Relaxed structures: CdGeO3

Hydrostatic pressure was applied to CdGeO3. The atoms and the lattice relaxed at each pressure.

CdGeO3 (R-3c), relaxed in PBEsol+D3 (GPAW):
{"group": "R-3c", "cell": {"a": 5.265, "c": 12.904}, "sites": [["Cd", "6a", 0, 0, 0.25], ["Ge", "6b", 0, 0, 0], ["O", "18e", 0, 0.4113, 0.25]]}

CdGeO3 (R-3c), relaxed in rSCAN (VASP):
{"group": "R-3c", "cell": {"a": 5.275, "c": 12.92}, "sites": [["Cd", "6a", 0, 0, 0.25], ["Ge", "6b", 0, 0, 0], ["O", "18e", 0, 0.4169, 0.25]]}

CdGeO3 (R-3c), relaxed in LDA (SIESTA):
{"group": "R-3c", "cell": {"a": 5.266, "c": 12.752}, "sites": [["Cd", "6a", 0, 0, 0.25], ["Ge", "6b", 0, 0, 0], ["O", "18e", 0, 0.4106, 0.25]]}

CdGeO3 (R-3c), at 5 GPa, relaxed in PBEsol (VASP):
{"group": "R-3c", "cell": {"a": 5.242, "c": 12.802}, "sites": [["Cd", "6a", 0, 0, 0.25], ["Ge", "6b", 0, 0, 0], ["O", "18e", 0, 0.4147, 0.25]]}

CdGeO3 (R-3c), at 5 GPa, relaxed in rSCAN (VASP):
{"group": "R-3c", "cell": {"a": 5.242, "c": 12.805}, "sites": [["Cd", "6a", 0, 0, 0.25], ["Ge", "6b", 0, 0, 0], ["O", "18e", 0, 0.4172, 0.25]]}

CdGeO3 (R-3c), at 5 GPa, relaxed in LDA (SIESTA):
{"group": "R-3c", "cell": {"a": 5.23, "c": 12.632}, "sites": [["Cd", "6a", 0, 0, 0.25], ["Ge", "6b", 0, 0, 0], ["O", "18e", 0, 0.4113, 0.25]]}

CdGeO3 (R-3c), at 10 GPa, relaxed in PBEsol (VASP):
{"group": "R-3c", "cell": {"a": 5.21, "c": 12.687}, "sites": [["Cd", "6a", 0, 0, 0.25], ["Ge", "6b", 0, 0, 0], ["O", "18e", 0, 0.4151, 0.25]]}

CdGeO3 (R-3c), at 10 GPa, relaxed in rSCAN (VASP):
{"group": "R-3c", "cell": {"a": 5.212, "c": 12.7}, "sites": [["Cd", "6a", 0, 0, 0.25], ["Ge", "6b", 0, 0, 0], ["O", "18e", 0, 0.4175, 0.25]]}

CdGeO3 (R-3c), at 10 GPa, relaxed in LDA (SIESTA):
{"group": "R-3c", "cell": {"a": 5.199, "c": 12.524}, "sites": [["Cd", "6a", 0, 0, 0.25], ["Ge", "6b", 0, 0, 0], ["O", "18e", 0, 0.4118, 0.25]]}

CdGeO3 (R-3c), at 20 GPa, relaxed in PBEsol (VASP):
{"group": "R-3c", "cell": {"a": 5.154, "c": 12.489}, "sites": [["Cd", "6a", 0, 0, 0.25], ["Ge", "6b", 0, 0, 0], ["O", "18e", 0, 0.4158, 0.25]]}

CdGeO3 (R-3c), at 20 GPa, relaxed in PBEsol+D3 (GPAW):
{"group": "R-3c", "cell": {"a": 5.148, "c": 12.457}, "sites": [["Cd", "6a", 0, 0, 0.25], ["Ge", "6b", 0, 0, 0], ["O", "18e", 0, 0.4122, 0.25]]}

CdGeO3 (R-3c), at 20 GPa, relaxed in rSCAN (VASP):
{"group": "R-3c", "cell": {"a": 5.161, "c": 12.517}, "sites": [["Cd", "6a", 0, 0, 0.25], ["Ge", "6b", 0, 0, 0], ["O", "18e", 0, 0.4178, 0.25]]}

CdGeO3 (R-3c), at 20 GPa, relaxed in LDA (SIESTA):
{"group": "R-3c", "cell": {"a": 5.145, "c": 12.339}, "sites": [["Cd", "6a", 0, 0, 0.25], ["Ge", "6b", 0, 0, 0], ["O", "18e", 0, 0.4125, 0.25]]}
